Relaxed structures: WIrO6

One point defect at a time was put into WIrO6: O vacancy (next to 2 Ir); W-on-Ir antisite. The perfect cell has 32 atoms. Its lattice was held, and the atoms relaxed.

A neutral O vacancy (next to 2 Ir) in WIrO6 (P4/mmm), 32-atom cell, relaxed in r2SCAN (VASP):
{"group": "I4/mmm", "cell": {"a": 7.571, "c": 15.104}, "sites": [["Ir", "4e", 0, 0, 0.1367], ["Ir", "4e", 0, 0, 0.3781], ["O", "2b", 0, 0, 0.5], ["O", "4c", 0, 0.5, 0], ["O", "4d", 0, 0.5, 0.25], ["O", "4e", 0, 0, 0.2558], ["O", "16n", 0, 0.2471, 0.1215], ["O", "16n", 0, 0.2528, 0.3765], ["W", "8g", 0, 0.5, 0.1242]]}

A neutral O vacancy (next to 2 Ir) in WIrO6 (P4/mmm), 32-atom cell, relaxed in PBEsol (VASP):
{"group": "I4/mmm", "cell": {"a": 7.557, "c": 15.09}, "sites": [["Ir", "4e", 0, 0, 0.1316], ["Ir", "4e", 0, 0, 0.3765], ["O", "2b", 0, 0, 0.5], ["O", "4c", 0, 0.5, 0], ["O", "4d", 0, 0.5, 0.25], ["O", "4e", 0, 0, 0.2542], ["O", "16n", 0, 0.2472, 0.1208], ["O", "16n", 0, 0.2519, 0.3759], ["W", "8g", 0, 0.5, 0.1241]]}

A neutral W-on-Ir antisite in WIrO6 (P4/mmm), 32-atom cell, relaxed in r2SCAN (VASP):
{"group": "I4/mmm", "cell": {"a": 7.571, "c": 15.104}, "sites": [["Ir", "2b", 0, 0, 0.5], ["Ir", "4e", 0, 0, 0.2517], ["O", "4e", 0, 0, 0.1266], ["O", "4e", 0, 0, 0.3766], ["O", "8g", 0, 0.5, 0.1249], ["O", "8i", 0, 0.2494, 0], ["O", "8j", 0, 0.2511, 0.5], ["O", "16n", 0, 0.2501, 0.2503], ["W", "2a", 0, 0, 0], ["W", "4c", 0, 0.5, 0], ["W", "4d", 0, 0.5, 0.25]]}

A neutral W-on-Ir antisite in WIrO6 (P4/mmm), 32-atom cell, relaxed in PBEsol (VASP):
{"group": "I4/mmm", "cell": {"a": 7.557, "c": 15.09}, "sites": [["Ir", "2b", 0, 0, 0.5], ["Ir", "4e", 0, 0, 0.2517], ["O", "4e", 0, 0, 0.1267], ["O", "4e", 0, 0, 0.3765], ["O", "8g", 0, 0.5, 0.1249], ["O", "8i", 0, 0.2495, 0], ["O", "8j", 0, 0.2505, 0.5], ["O", "16n", 0, 0.2498, 0.2504], ["W", "2a", 0, 0, 0], ["W", "4c", 0, 0.5, 0], ["W", "4d", 0, 0.5, 0.25]]}
